Relaxed structures: Al4Se3S

In Al4Se3S, one Al atom in 16 (site 2 of 4) was replaced by Ge or Sn. All runs used one cell of 32 atoms, in which the atoms and the lattice relaxed.

Al4Se3S (P3m1), relaxed in rVV10:
{"group": "P3m1", "cell": {"a": 3.759, "c": 16.203}, "sites": [["Al", "1a", 0, 0, 0.4229], ["Al", "1a", 0, 0, 0.5824], ["Al", "1b", "1/3", "2/3", 0.0742], ["Al", "1b", "1/3", "2/3", 0.9145], ["S", "1a", 0, 0, 0.8538], ["Se", "1a", 0, 0, 0.1471], ["Se", "1c", "2/3", "1/3", 0.3498], ["Se", "1c", "2/3", "1/3", 0.6553]]}

Al4Se3S (P3m1), relaxed in r2SCAN+D3(BJ)-ATM:
{"group": "P3m1", "cell": {"a": 3.699, "c": 16.369}, "sites": [["Al", "1a", 0, 0, 0.4239], ["Al", "1a", 0, 0, 0.5813], ["Al", "1b", "1/3", "2/3", 0.0733], ["Al", "1b", "1/3", "2/3", 0.9159], ["S", "1a", 0, 0, 0.8562], ["Se", "1a", 0, 0, 0.1443], ["Se", "1c", "2/3", "1/3", 0.3529], ["Se", "1c", "2/3", "1/3", 0.6523]]}

Ge substituting for Al (site 2 of 4) in Al4Se3S (P3m1), 1 in 16, relaxed in r2SCAN+D3(BJ):
{"group": "P3m1", "cell": {"a": 7.396, "c": 16.212}, "sites": [["Al", "1a", 0, 0, 0.0889], ["Al", "1b", "1/3", "2/3", 0.4179], ["Al", "1b", "1/3", "2/3", 0.5765], ["Al", "3d", 0.0061, 0.503, 0.0838], ["Al", "3d", 0.0062, 0.5031, 0.9266], ["Al", "3d", 0.3338, 0.1669, 0.5766], ["Al", "3d", 0.3338, 0.1669, 0.4179], ["Ge", "1a", 0, 0, 0.9306], ["S", "1b", "1/3", "2/3", 0.1471], ["S", "3d", 0.333, 0.1665, 0.1428], ["Se", "1b", "1/3", "2/3", 0.8511], ["Se", "1c", "2/3", "1/3", 0.3457], ["Se", "1c", "2/3", "1/3", 0.649], ["Se", "3d", 0.1666, 0.3332, 0.3463], ["Se", "3d", 0.1666, 0.3332, 0.6481], ["Se", "3d", 0.3362, 0.1681, 0.8555]]}

Ge substituting for Al (site 2 of 4) in Al4Se3S (P3m1), 1 in 16, relaxed in rVV10:
{"group": "P3m1", "cell": {"a": 7.537, "c": 16.17}, "sites": [["Al", "1a", 0, 0, 0.0907], ["Al", "1b", "1/3", "2/3", 0.4174], ["Al", "1b", "1/3", "2/3", 0.5773], ["Al", "3d", 0.0017, 0.5008, 0.9263], ["Al", "3d", 0.0031, 0.5016, 0.0852], ["Al", "3d", 0.333, 0.1665, 0.577], ["Al", "3d", 0.3331, 0.1666, 0.4172], ["Ge", "1a", 0, 0, 0.9272], ["S", "1b", "1/3", "2/3", 0.1471], ["S", "3d", 0.3335, 0.1668, 0.1459], ["Se", "1b", "1/3", "2/3", 0.8524], ["Se", "1c", "2/3", "1/3", 0.3443], ["Se", "1c", "2/3", "1/3", 0.6498], ["Se", "3d", 0.1666, 0.3331, 0.6501], ["Se", "3d", 0.1668, 0.3335, 0.3443], ["Se", "3d", 0.3433, 0.1717, 0.8519]]}

Ge substituting for Al (site 2 of 4) in Al4Se3S (P3m1), 1 in 16, relaxed in r2SCAN+D3(BJ)-ATM:
{"group": "P3m1", "cell": {"a": 7.404, "c": 16.293}, "sites": [["Al", "1a", 0, 0, 0.0884], ["Al", "1b", "1/3", "2/3", 0.4183], ["Al", "1b", "1/3", "2/3", 0.5762], ["Al", "3d", 0.006, 0.503, 0.0835], ["Al", "3d", 0.006, 0.503, 0.927], ["Al", "3d", 0.3337, 0.1669, 0.5762], ["Al", "3d", 0.3337, 0.1669, 0.4183], ["Ge", "1a", 0, 0, 0.9307], ["S", "1b", "1/3", "2/3", 0.1464], ["S", "3d", 0.3328, 0.1664, 0.1421], ["Se", "1b", "1/3", "2/3", 0.852], ["Se", "1c", "2/3", "1/3", 0.3465], ["Se", "1c", "2/3", "1/3", 0.6482], ["Se", "3d", 0.1666, 0.3332, 0.6474], ["Se", "3d", 0.1666, 0.3332, 0.3471], ["Se", "3d", 0.3366, 0.1683, 0.8562]]}

Sn substituting for Al (site 2 of 4) in Al4Se3S (P3m1), 1 in 16, relaxed in r2SCAN+D3(BJ):
{"group": "P3m1", "cell": {"a": 7.406, "c": 16.285}, "sites": [["Al", "1a", 0, 0, 0.102], ["Al", "1b", "1/3", "2/3", 0.4178], ["Al", "1b", "1/3", "2/3", 0.5757], ["Al", "3d", 0.0012, 0.5006, 0.9254], ["Al", "3d", 0.0034, 0.5017, 0.0827], ["Al", "3d", 0.3329, 0.1665, 0.5758], ["Al", "3d", 0.3333, 0.1666, 0.4179], ["S", "1b", "1/3", "2/3", 0.1436], ["S", "3d", 0.3386, 0.1693, 0.1462], ["Se", "1b", "1/3", "2/3", 0.8535], ["Se", "1c", "2/3", "1/3", 0.3467], ["Se", "1c", "2/3", "1/3", 0.6472], ["Se", "3d", 0.1666, 0.3333, 0.3465], ["Se", "3d", 0.1668, 0.3335, 0.6471], ["Se", "3d", 0.3428, 0.1714, 0.8504], ["Sn", "1a", 0, 0, 0.9376]]}

Sn substituting for Al (site 2 of 4) in Al4Se3S (P3m1), 1 in 16, relaxed in rVV10:
{"group": "P3m1", "cell": {"a": 7.551, "c": 16.2}, "sites": [["Al", "1a", 0, 0, 0.1059], ["Al", "1b", "1/3", "2/3", 0.4169], ["Al", "1b", "1/3", "2/3", 0.5765], ["Al", "3d", 0.0006, 0.5003, 0.9247], ["Al", "3d", 0.003, 0.5015, 0.0839], ["Al", "3d", 0.3326, 0.1663, 0.5764], ["Al", "3d", 0.333, 0.1665, 0.417], ["S", "1b", "1/3", "2/3", 0.1449], ["S", "3d", 0.3396, 0.1698, 0.1478], ["Se", "1b", "1/3", "2/3", 0.8519], ["Se", "1c", "2/3", "1/3", 0.3447], ["Se", "1c", "2/3", "1/3", 0.6488], ["Se", "3d", 0.1667, 0.3334, 0.6493], ["Se", "3d", 0.1667, 0.3335, 0.3442], ["Se", "3d", 0.346, 0.173, 0.8481], ["Sn", "1a", 0, 0, 0.9364]]}

Sn substituting for Al (site 2 of 4) in Al4Se3S (P3m1), 1 in 16, relaxed in r2SCAN+D3(BJ)-ATM:
{"group": "P3m1", "cell": {"a": 7.412, "c": 16.37}, "sites": [["Al", "1a", 0, 0, 0.1014], ["Al", "1b", "1/3", "2/3", 0.4183], ["Al", "1b", "1/3", "2/3", 0.5756], ["Al", "3d", 0.0015, 0.5007, 0.9255], ["Al", "3d", 0.0037, 0.5019, 0.0821], ["Al", "3d", 0.333, 0.1665, 0.5756], ["Al", "3d", 0.3333, 0.1667, 0.4185], ["S", "1b", "1/3", "2/3", 0.1429], ["S", "3d", 0.3387, 0.1693, 0.1453], ["Se", "1b", "1/3", "2/3", 0.8539], ["Se", "1c", "2/3", "1/3", 0.3476], ["Se", "1c", "2/3", "1/3", 0.6466], ["Se", "3d", 0.1666, 0.3333, 0.3475], ["Se", "3d", 0.1667, 0.3335, 0.6465], ["Se", "3d", 0.3429, 0.1714, 0.851], ["Sn", "1a", 0, 0, 0.9378]]}
